Monoclinic TaNbC from first principles

TaNbC was derived from TaNbC (Pm; itself made from Ta2C by substitution) by rearranging the Nb and Ta atoms into a pattern of space group P21/m.

Method
The geometry is from PBE (420 eV cutoff) under symmetry constraints. Values from the machine-learned potential PET-OMat-S follow a separate relaxation.

Computing times, on virtual CPUs of a shared Intel Xeon (Granite Rapids) server
Method | k-points | One run
PBE | 7×11×3 | 2.2 min on 1 CPU
PET-OMat-S | n/a | under 1 s on 1 CPU
One run is the wall time to compute the 12-atom cell from scratch, at fixed geometry with those k-points, plus any analysis of its bands, orbitals and charges, which differs between methods.

The density of states is a broadened average over interpolated bands, and can be 20% or more from the value at the Fermi level itself. The formation energy's elemental references include diamond-cubic C.

Properties
Property | Method and value
Formation energy (eV/atom) | PBE gives −0.605, PET-OMat-S gives −0.571
Volume per atom (Å³) | PBE gives 14.07, PET-OMat-S gives 14.13
Bulk modulus (GPa) | PET-OMat-S gives 221
Density of states within 0.4 eV of E_F (states/eV per atom) | PBE gives 0.39

It has no band gap in PBE, and the states at the Fermi level are mainly Nb d and Ta d.

Stability
At 0 K, PET-OMat-S finds no imaginary vibration in a supercell of 48 atoms. In PBE another ordering, of space group Cm, lies 2 meV/atom lower.

Structure
The crystal is monoclinic (P21/m). Its primitive cell in POSCAR format:
TaNbC
1.0
4.9732 0 0.0003
0 3.1302 0
-0.0025 0 10.8453
C Nb Ta
4 4 4
Direct
0.0003 0 0.9995
0.0003 0.5 0.7495
0.0001 0 0.5007
0.0001 0.5 0.2507
0.2522 0.5 0.9164
0.7482 0 0.3338
0.7514 0.5 0.083
0.249 0 0.1673
0.7468 0.5 0.5836
0.7497 0 0.8329
0.2536 0 0.6666
0.2507 0.5 0.4173